Crystal record: GdCuPbSe3 (Pnma)

The starting structure is that of HoCuPbSe3 (Pnma), with Ho replaced by Gd.

VASP relaxed the atoms and the lattice in PBE+U, with PBE PAW potentials (Cu, Se, Gd, Pb_d), a 520 eV cutoff, Gaussian smearing of 0.05 eV, U = 6 eV on Gd f and 2×6×2 k-points along the computed cell's own vectors. The spins are collinear and spin–orbit coupling is left out, so no moment has an orbital part. An atom's moment is the part within a sphere round it, so the atoms' moments needn't add up to the cell's. In a test, a search of spin orders like the one below ended with antiparallel spins for three in four known antiferromagnets, and with parallel ones for seven in eight ferromagnets.

Computing times, on virtual CPUs of a shared server
Method | k-points | Work | Runs | Total CPU time
PBE+U (VASP) | 2×6×2 | 1 cell of 24 atoms, relaxed | 5 | 37 h
A total includes any relaxation, mostly from another method's geometry, and further runs for band edges, spin states, other properties or references, whose cells and meshes can differ.

The PBE+U formation energy is against the pure elements, each relaxed by the same method. It includes the fitted corrections of Wang et al. (2021) that the Materials Project uses: −0.472 eV for each Se. In a test on known compounds, such values lay typically 0.05 eV per atom from measured enthalpies, and over 0.18 in one case of ten. It doesn't show whether the crystal is stable against other compounds.

The crystal is orthorhombic (Pnma). Its 24-atom cell in extended XYZ format, in Å:
24
Lattice="10.792 0 0 0 4.0996 0 0 0 13.6844" pbc="T T T"
Cu 2.516 1.025 9.89
Cu 8.276 3.075 3.795
Cu 7.912 1.025 10.637
Cu 2.88 3.075 3.048
Se 10.295 3.075 5.266
Se 0.497 1.025 8.419
Se 4.899 3.075 1.577
Se 5.893 1.025 12.108
Se 9.758 1.025 12.247
Se 1.034 3.075 1.438
Se 4.362 1.025 8.28
Se 6.43 3.075 5.404
Se 7.892 3.075 9.157
Se 2.9 1.025 4.528
Se 2.496 3.075 11.37
Se 8.296 1.025 2.315
Gd 5.145 3.075 10.149
Gd 5.647 1.025 3.535
Gd 10.541 3.075 10.377
Gd 0.251 1.025 3.307
Pb 2.348 3.075 6.913
Pb 8.444 1.025 6.771
Pb 7.744 3.075 13.613
Pb 3.048 1.025 0.071

Spin moments in μB, in the same order of atoms:
PBE+U: −0.02 −0.02 −0.02 −0.02 −0.02 −0.02 −0.02 −0.02 −0.03 −0.03 −0.03 −0.03 −0.02 −0.02 −0.02 −0.02 6.87 6.87 6.87 6.87 0.00 0.00 0.00 0.00

Net spin moment of the 24-atom cell: PBE+U gives 28.00 μB
Formation energy: PBE+U gives −1.236 eV/atom
Volume: PBE+U gives 25.23 Å³ per atom

In PBE+U the state given has parallel spins, and a gap at the computed k-points. Its spins started with sizes of 1 μB on Cu and 7 μB on Gd. The crystal was first relaxed from a start with parallel spins, and two other patterns of signs were then tried at that geometry. The first state is the one given. The nearest other had antiparallel spins that cancel, and lay within 1 meV per atom of Gd of it, above or below. So small a difference leaves the true order open. The relaxation kept the symmetry of the atoms and their starting spins. Any distortions of under 0.02 Å were then averaged out.